Relaxed structures: Pb4C3Ge

One point defect at a time was put into Pb4C3Ge: C vacancy (site 1 of 2); C-on-Pb antisite (next to 2 C); Pb vacancy (next to 4 C). The perfect cell has 32 atoms. Its lattice was held, and the atoms relaxed.

Pb4C3Ge (P-4m2), relaxed in r2SCAN:
{"group": "P-4m2", "cell": {"a": 3.871, "c": 11.641}, "sites": [["C", "1b", 0.5, 0.5, 0], ["C", "2e", 0, 0, 0.2245], ["Ge", "1c", 0.5, 0.5, 0.5], ["Pb", "2g", 0, 0.5, 0.3358], ["Pb", "2g", 0, 0.5, 0.8891]]}

A neutral C vacancy (site 1 of 2) in Pb4C3Ge (P-4m2), 32-atom cell, relaxed in r2SCAN:
{"group": "Imm2", "cell": {"a": 7.742, "b": 7.742, "c": 23.282}, "sites": [["C", "2a", 0, 0, 0.3881], ["C", "2a", 0, 0, 0.6168], ["C", "2a", 0, 0, 0.8883], ["C", "2b", 0, 0.5, 0.1189], ["C", "2b", 0, 0.5, 0.3864], ["C", "2b", 0, 0.5, 0.6079], ["C", "2b", 0, 0.5, 0.8893], ["C", "8e", 0.2479, 0.2529, 0.0004], ["Ge", "8e", 0.2435, 0.3067, 0.7499], ["Pb", "4c", 0.2286, 0, 0.1479], ["Pb", "4c", 0.2466, 0, 0.6783], ["Pb", "4c", 0.2485, 0.5, 0.4457], ["Pb", "4c", 0.2495, 0, 0.4444], ["Pb", "4d", 0, 0.2434, 0.556], ["Pb", "4d", 0, 0.2463, 0.3304], ["Pb", "4d", 0, 0.2517, 0.8337], ["Pb", "4d", 0, 0.2597, 0.0592]]}

A neutral C vacancy (site 1 of 2) in Pb4C3Ge (P-4m2), 32-atom cell, relaxed in PBEsol:
{"group": "Imm2", "cell": {"a": 7.671, "b": 7.671, "c": 23.346}, "sites": [["C", "2a", 0, 0, 0.3896], ["C", "2a", 0, 0, 0.6165], ["C", "2a", 0, 0, 0.8891], ["C", "2b", 0, 0.5, 0.1188], ["C", "2b", 0, 0.5, 0.3874], ["C", "2b", 0, 0.5, 0.6061], ["C", "2b", 0, 0.5, 0.8897], ["C", "8e", 0.2475, 0.253, 0.0006], ["Ge", "8e", 0.2445, 0.3183, 0.7496], ["Pb", "4c", 0.2249, 0, 0.1442], ["Pb", "4c", 0.2464, 0, 0.6782], ["Pb", "4c", 0.2487, 0.5, 0.4463], ["Pb", "4c", 0.2494, 0.5, 0.9448], ["Pb", "4d", 0, 0.2418, 0.5557], ["Pb", "4d", 0, 0.2455, 0.3323], ["Pb", "4d", 0, 0.2514, 0.8347], ["Pb", "4d", 0, 0.2614, 0.0589]]}

A neutral C-on-Pb antisite (next to 2 C) in Pb4C3Ge (P-4m2), 32-atom cell, relaxed in r2SCAN:
32
Lattice="0 7.7423 0 -7.7423 0 0 3.8712 3.8712 11.6412" pbc="T T T"
C -1.936 1.889 0.028
C -1.936 5.853 0.028
Pb -5.807 3.871 1.212
Pb -5.807 7.742 1.191
Pb -1.936 3.871 1.283
Pb -1.936 7.742 1.349
C -3.905 7.742 2.546
C 0.034 7.742 2.546
C -3.895 3.871 2.584
C 0.024 3.871 2.584
Pb -4.024 1.921 3.896
Pb 0.152 1.921 3.896
Pb -4.024 5.821 3.896
Pb 0.152 5.821 3.896
Ge -1.936 6.133 5.695
Ge -1.936 9.352 5.695
Ge 1.936 6.423 5.991
Ge 1.936 9.061 5.991
Pb 1.936 3.871 7.44
Pb -1.936 3.871 7.474
Pb -1.936 7.742 7.999
C -3.89 3.871 8.865
C 0.018 3.871 8.865
C 1.936 7.742 9.007
C -4.491 7.742 9.063
C 0.62 7.742 9.063
Pb -3.939 5.723 10.291
Pb 0.067 5.723 10.291
Pb -3.939 9.762 10.291
Pb 0.067 9.762 10.291
C -1.936 5.841 11.506
C -1.936 9.644 11.506

A neutral C-on-Pb antisite (next to 2 C) in Pb4C3Ge (P-4m2), 32-atom cell, relaxed in PBEsol:
32
Lattice="0 7.6709 0 -7.6709 0 0 3.8355 3.8355 11.6728" pbc="T T T"
C -1.918 1.878 0.02
C -1.918 5.793 0.02
Pb -5.753 3.835 1.219
Pb -5.753 7.671 1.177
Pb -1.918 3.835 1.279
Pb -1.918 7.671 1.343
C -3.879 7.671 2.533
C 0.043 7.671 2.533
C -3.852 3.835 2.589
C 0.017 3.835 2.589
Pb -4 1.895 3.888
Pb 0.165 1.895 3.888
Pb -4 5.776 3.888
Pb 0.165 5.776 3.888
Ge -1.918 6.214 5.7
Ge -1.918 9.128 5.7
Ge 1.918 6.367 6.049
Ge 1.918 8.975 6.049
Pb -1.918 3.835 7.472
Pb 1.918 3.835 7.486
Pb -1.918 7.671 8.13
C -3.849 3.835 8.893
C 0.013 3.835 8.893
C 1.918 7.671 9.013
C -4.434 7.671 9.091
C 0.599 7.671 9.091
Pb -3.898 5.665 10.317
Pb 0.062 5.665 10.317
Pb -3.898 9.677 10.317
Pb 0.062 9.677 10.317
C -1.918 5.791 11.536
C -1.918 9.551 11.536

A neutral Pb vacancy (next to 4 C) in Pb4C3Ge (P-4m2), 32-atom cell, relaxed in r2SCAN:
{"group": "Imm2", "cell": {"a": 7.742, "b": 7.742, "c": 23.282}, "sites": [["C", "4c", 0.2425, 0.5, 0.1376], ["C", "4c", 0.2473, 0, 0.3634], ["C", "4c", 0.2477, 0.5, 0.3609], ["C", "4c", 0.2493, 0, 0.1368], ["C", "4d", 0, 0.2497, 0.25], ["C", "4d", 0, 0.2635, 0.7514], ["Ge", "4d", 0, 0.2417, 0.9995], ["Ge", "4d", 0, 0.251, 0.5012], ["Pb", "2a", 0, 0, 0.1944], ["Pb", "2a", 0, 0, 0.4191], ["Pb", "2a", 0, 0, 0.915], ["Pb", "2b", 0, 0.5, 0.1941], ["Pb", "2b", 0, 0.5, 0.4177], ["Pb", "2b", 0, 0.5, 0.6937], ["Pb", "2b", 0, 0.5, 0.9186], ["Pb", "8e", 0.2465, 0.2506, 0.8037], ["Pb", "8e", 0.249, 0.2567, 0.0841]]}

A neutral Pb vacancy (next to 4 C) in Pb4C3Ge (P-4m2), 32-atom cell, relaxed in PBEsol:
{"group": "Imm2", "cell": {"a": 7.671, "b": 7.671, "c": 23.346}, "sites": [["C", "4c", 0.242, 0, 0.1376], ["C", "4c", 0.2471, 0, 0.3603], ["C", "4c", 0.2477, 0.5, 0.3633], ["C", "4c", 0.2494, 0.5, 0.1373], ["C", "4d", 0, 0.2371, 0.7514], ["C", "4d", 0, 0.2506, 0.2501], ["Ge", "4d", 0, 0.2488, 0.5011], ["Ge", "4d", 0, 0.2618, 0.9995], ["Pb", "2a", 0, 0, 0.1945], ["Pb", "2a", 0, 0, 0.417], ["Pb", "2a", 0, 0, 0.6939], ["Pb", "2a", 0, 0, 0.9187], ["Pb", "2b", 0, 0.5, 0.1945], ["Pb", "2b", 0, 0.5, 0.4186], ["Pb", "2b", 0, 0.5, 0.9135], ["Pb", "8e", 0.2466, 0.2487, 0.8037], ["Pb", "8e", 0.2487, 0.2436, 0.0847]]}
